Relaxed structures: Li4NH

The outermost plane of Li on both faces of a (001) film of Li4NH was replaced by Na, Cu or Ag. The film has 24 atoms in its cell. They relaxed, at the in-plane lattice that an earlier step gave it.

A (001) film of Li4NH, about 10 Å thick, relaxed in PBEsol (Quantum ESPRESSO):
24
Lattice="4.8127 0 0 0 4.8127 0 0 0 22.1695" pbc="T T F"
Li 3.804 1.204 6.547
Li 1.009 3.608 6.547
H 2.406 2.406 7.079
N 0 0 7.514
Li 1.506 1.039 8.145
Li 3.306 3.774 8.145
Li 3.931 0.933 9.052
Li 0.882 3.88 9.052
N 2.406 0 9.853
H 0 2.406 9.878
Li 1.426 1.503 10.699
Li 3.387 3.31 10.699
Li 3.387 0.903 11.47
Li 1.426 3.909 11.47
H 0 0 12.292
N 2.406 2.406 12.317
Li 0.882 1.473 13.117
Li 3.931 3.339 13.117
Li 3.306 1.368 14.024
Li 1.506 3.445 14.024
N 0 2.406 14.655
H 2.406 0 15.091
Li 1.009 1.202 15.623
Li 3.804 3.611 15.623

A (001) film of Li4NH, about 10 Å thick, relaxed in WC (GPAW):
24
Lattice="4.8127 0 0 0 4.8127 0 0 0 22.1695" pbc="T T F"
Li 3.793 1.213 6.472
Li 1.02 3.6 6.472
H 2.406 2.406 7.022
N 0 0 7.452
Li 1.516 1.047 8.102
Li 3.296 3.766 8.102
Li 3.938 0.944 9.017
Li 0.875 3.869 9.017
N 2.406 0 9.833
H 0 2.406 9.858
Li 1.418 1.509 10.695
Li 3.395 3.304 10.695
Li 3.395 0.897 11.474
Li 1.418 3.915 11.474
H 0 0 12.312
N 2.406 2.406 12.337
Li 0.875 1.463 13.153
Li 3.938 3.35 13.153
Li 3.296 1.359 14.068
Li 1.516 3.453 14.068
N 0 2.406 14.718
H 2.406 0 15.148
Li 1.02 1.194 15.698
Li 3.793 3.619 15.698

A (001) film of Li4NH, about 10 Å thick, relaxed in BLYP (SIESTA):
24
Lattice="4.8127 0 0 0 4.8127 0 0 0 22.1695" pbc="T T F"
Li 3.791 1.236 6.408
Li 1.022 3.576 6.408
H 2.406 2.406 6.888
N 0 0 7.383
Li 1.531 1.055 7.995
Li 3.282 3.757 7.995
Li 3.954 0.939 9.014
Li 0.858 3.874 9.014
N 2.406 0 9.812
H 0 2.406 9.824
Li 1.419 1.535 10.643
Li 3.394 3.278 10.643
Li 3.394 0.871 11.526
Li 1.419 3.941 11.526
H 0 0 12.345
N 2.406 2.406 12.358
Li 0.858 1.467 13.156
Li 3.954 3.345 13.156
Li 3.282 1.351 14.175
Li 1.531 3.462 14.175
N 0 2.406 14.787
H 2.406 0 15.282
Li 1.022 1.17 15.762
Li 3.791 3.643 15.762

A (001) film of Li4NH, about 10 Å thick, with Na for the outermost Li, relaxed in PBEsol (Quantum ESPRESSO):
24
Lattice="4.8127 0 0 0 4.8127 0 0 0 22.0764" pbc="T T F"
Na 3.639 1.284 6.124
Na 1.174 3.528 6.124
N 0 0 7.512
H 2.406 2.406 7.583
Li 1.457 1.016 8.247
Li 3.356 3.797 8.247
Li 3.823 1.073 8.894
Li 0.99 3.74 8.894
N 2.406 0 9.82
H 0 2.406 9.849
Li 1.393 1.463 10.722
Li 3.42 3.35 10.722
Li 3.42 0.943 11.355
Li 1.393 3.869 11.355
H 0 0 12.227
N 2.406 2.406 12.256
Li 0.99 1.333 13.183
Li 3.823 3.479 13.183
Li 3.356 1.391 13.829
Li 1.457 3.422 13.829
H 2.406 0 14.494
N 0 2.406 14.565
Na 1.174 1.122 15.952
Na 3.639 3.691 15.952

A (001) film of Li4NH, about 10 Å thick, with Na for the outermost Li, relaxed in BLYP (SIESTA):
24
Lattice="4.8127 0 0 0 4.8127 0 0 0 22.0764" pbc="T T F"
Na 3.659 1.314 6.001
Na 1.154 3.498 6.001
N 0 0 7.383
H 2.406 2.406 7.38
Li 1.508 1.03 8.084
Li 3.304 3.783 8.084
Li 3.878 1.055 8.886
Li 0.935 3.758 8.886
N 2.406 0 9.775
H 0 2.406 9.797
Li 1.398 1.51 10.649
Li 3.415 3.303 10.649
Li 3.415 0.897 11.428
Li 1.398 3.916 11.428
H 0 0 12.28
N 2.406 2.406 12.301
Li 0.935 1.352 13.191
Li 3.878 3.461 13.191
Li 3.304 1.376 13.992
Li 1.508 3.436 13.992
H 2.406 0 14.696
N 0 2.406 14.693
Na 1.154 1.092 16.075
Na 3.659 3.721 16.075

A (001) film of Li4NH, about 10 Å thick, with Cu for the outermost Li, relaxed in PBEsol (Quantum ESPRESSO):
24
Lattice="4.8127 0 0 0 4.8127 0 0 0 22.0764" pbc="T T F"
H 2.406 2.406 6.636
Cu 3.833 1.379 6.707
Cu 0.98 3.434 6.707
N 0 0 7.45
Li 1.584 1.027 7.951
Li 3.228 3.786 7.951
Li 3.961 0.91 9.07
Li 0.851 3.902 9.07
N 2.406 0 9.8
H 0 2.406 9.899
Li 1.44 1.512 10.613
Li 3.372 3.3 10.613
Li 3.372 0.894 11.463
Li 1.44 3.919 11.463
H 0 0 12.177
N 2.406 2.406 12.276
Li 0.851 1.496 13.007
Li 3.961 3.317 13.007
Li 3.228 1.379 14.125
Li 1.584 3.433 14.125
N 0 2.406 14.626
H 2.406 0 15.441
Cu 0.98 1.028 15.369
Cu 3.833 3.785 15.369

A (001) film of Li4NH, about 10 Å thick, with Cu for the outermost Li, relaxed in BLYP (SIESTA):
24
Lattice="4.8127 0 0 0 4.8127 0 0 0 22.0764" pbc="T T F"
Cu 3.802 1.369 6.522
H 2.406 2.406 6.46
Cu 1.011 3.444 6.522
N 0 0 7.36
Li 1.589 1.044 7.829
Li 3.224 3.769 7.829
Li 3.968 0.934 9.005
Li 0.844 3.879 9.005
N 2.406 0 9.76
H 0 2.406 9.827
Li 1.424 1.534 10.573
Li 3.388 3.279 10.573
Li 3.388 0.873 11.503
Li 1.424 3.94 11.503
H 0 0 12.249
N 2.406 2.406 12.317
Li 0.844 1.472 13.071
Li 3.968 3.34 13.071
Li 3.224 1.363 14.247
Li 1.589 3.45 14.247
N 0 2.406 14.716
H 2.406 0 15.617
Cu 1.011 1.038 15.555
Cu 3.802 3.775 15.555

A (001) film of Li4NH, about 10 Å thick, with Ag for the outermost Li, relaxed in PBEsol (Quantum ESPRESSO):
24
Lattice="4.8127 0 0 0 4.8127 0 0 0 22.0764" pbc="T T F"
H 2.406 2.406 5.805
Ag 3.649 1.368 6.471
Ag 1.164 3.445 6.471
N 0 0 7.519
Li 1.542 1.019 8.021
Li 3.271 3.794 8.021
Li 3.954 0.923 9.037
Li 0.859 3.889 9.037
N 2.406 0 9.807
H 0 2.406 9.865
Li 1.432 1.509 10.63
Li 3.38 3.304 10.63
Li 3.38 0.897 11.446
Li 1.432 3.915 11.446
H 0 0 12.211
N 2.406 2.406 12.269
Li 0.859 1.483 13.04
Li 3.954 3.33 13.04
Li 3.271 1.387 14.055
Li 1.542 3.425 14.055
N 0 2.406 14.558
Ag 1.164 1.038 15.606
Ag 3.649 3.774 15.606
H 2.406 0 16.271

A (001) film of Li4NH, about 10 Å thick, with Ag for the outermost Li, relaxed in WC (GPAW):
24
Lattice="4.8127 0 0 0 4.8127 0 0 0 22.0764" pbc="T T F"
H 2.406 2.406 5.747
Ag 3.65 1.368 6.409
Ag 1.163 3.445 6.409
N 0 0 7.45
Li 1.55 1.034 7.972
Li 3.263 3.779 7.972
Li 3.959 0.933 9.001
Li 0.854 3.88 9.001
N 2.406 0 9.787
H 0 2.406 9.841
Li 1.424 1.516 10.625
Li 3.388 3.296 10.625
Li 3.388 0.89 11.451
Li 1.424 3.923 11.451
H 0 0 12.236
N 2.406 2.406 12.29
Li 0.854 1.473 13.075
Li 3.959 3.339 13.075
Li 3.263 1.373 14.104
Li 1.55 3.44 14.104
N 0 2.406 14.627
Ag 1.163 1.039 15.667
Ag 3.65 3.774 15.667
H 2.406 0 16.329

A (001) film of Li4NH, about 10 Å thick, with Ag for the outermost Li, relaxed in BLYP (SIESTA):
24
Lattice="4.8127 0 0 0 4.8127 0 0 0 22.0764" pbc="T T F"
H 2.406 2.406 5.467
Ag 3.623 1.352 6.234
Ag 1.19 3.461 6.234
N 0 0 7.426
Li 1.556 1.014 7.92
Li 3.257 3.798 7.92
Li 3.968 0.958 8.978
Li 0.845 3.855 8.978
N 2.406 0 9.762
H 0 2.406 9.823
Li 1.416 1.526 10.595
Li 3.397 3.287 10.595
Li 3.397 0.88 11.482
Li 1.416 3.932 11.482
H 0 0 12.253
N 2.406 2.406 12.315
Li 0.845 1.448 13.098
Li 3.968 3.365 13.098
Li 3.257 1.392 14.157
Li 1.556 3.421 14.157
N 0 2.406 14.651
Ag 1.19 1.055 15.842
Ag 3.623 3.758 15.842
H 2.406 0 16.61
